Crystal record: Nb5W3Se8S8 (P1)

Nb5W3Se8S8 was built from WS2 (P63/mmc) by replacing 50% of the S by Se in an ordered pattern, then replacing 62.5% of the W by Nb in an ordered pattern.

How was it computed?
Structure relaxed by PBE+D3(BJ) in a DFT program. Relaxed separately: r2SCAN+D3(BJ)+SOC.

Computing times, on virtual CPUs of a shared Intel Xeon (Granite Rapids) server
Method | k-points | One run
PBE+D3(BJ) | 5×6×3 | 4.8 min on 4 CPUs
r2SCAN+D3(BJ)+SOC | 5×6×3 | 17 min on 16 CPUs
One run is the wall time to compute the 24-atom cell from scratch, at fixed geometry with those k-points, plus any analysis of its bands, orbitals and charges, which differs between methods.

The density of states is a broadened average over interpolated bands, and can be 20% or more from the value at the Fermi level itself. The orbitals' densities at the program's own Fermi level add up to more than the PBE+D3(BJ) density of states. Two such values in three are over 10% too low, and some by half. The formation energy's elemental references include the S8 molecule.

Where are the atoms?
The crystal is triclinic (P1). Its primitive cell in extended XYZ format, in Å:
24
Lattice="-3.3122 -5.7227 0.114 -3.3133 5.7234 -0.1125 1.6596 -2.6041 -12.3285" pbc="T T T"
Se -1.654 -0.923 -4.827
Se -4.969 -0.922 -4.823
Se -3.312 -1.729 -11.034
Se 0.001 -1.75 -10.95
Se -3.308 1.959 -1.444
Se -3.313 -3.764 -1.331
Se -1.666 1.216 -7.581
Se -1.642 -4.506 -7.469
S -3.311 1.896 -4.618
S -3.311 -3.827 -4.506
S -1.674 1.151 -10.81
S -1.636 -4.571 -10.695
S -4.967 -0.858 -1.556
S -1.654 -0.858 -1.551
S 0.001 -1.687 -7.761
S -3.311 -1.659 -7.665
Nb -1.713 -0.758 -9.265
Nb -1.596 -6.484 -9.151
Nb -3.312 -3.549 -9.201
Nb -3.315 3.895 -3.178
Nb -3.309 -1.827 -3.065
W 0.004 -3.62 -9.211
W -1.655 0.964 -3.116
W -4.969 0.968 -3.114

What is known of its stability?
Its PBE+D3(BJ) energy of mixing from WSeS and NbSeS in the C2/m structure is +10 meV/atom.

What does the calculation predict?
Property | Method and value
Formation energy (eV/atom) | PBE+D3(BJ) gives −0.913
Volume per atom (Å³) | PBE+D3(BJ) gives 19.56, r2SCAN+D3(BJ)+SOC gives 20.33
Density of states within 0.4 eV of E_F (states/eV per atom) | PBE+D3(BJ) gives 0.50, r2SCAN+D3(BJ)+SOC gives 0.43

It has no band gap in PBE+D3(BJ), and the states at the Fermi level are mainly Nb d and W d. The tight-binding model GFN1-xTB has no result, as it relaxes the crystal to another structure.